Relaxed structures: NbSiC2

In NbSiC2, every Nb atom was replaced by Zr, Hf or Ta. Each began in the structure of NbSiC2, and the atoms and the lattice relaxed within its symmetry.

ZrSiC2 (R3m), held on the lattice of NbSiC2, relaxed in PBEsol (VASP):
{"group": "R3m", "cell": {"a": 3.185, "c": 16.585}, "sites": [["C", "3a", 0, 0, 0.5098], ["C", "3a", 0, 0, 0.9871], ["Si", "3a", 0, 0, 0.8754], ["Zr", "3a", 0, 0, 0.3777]]}
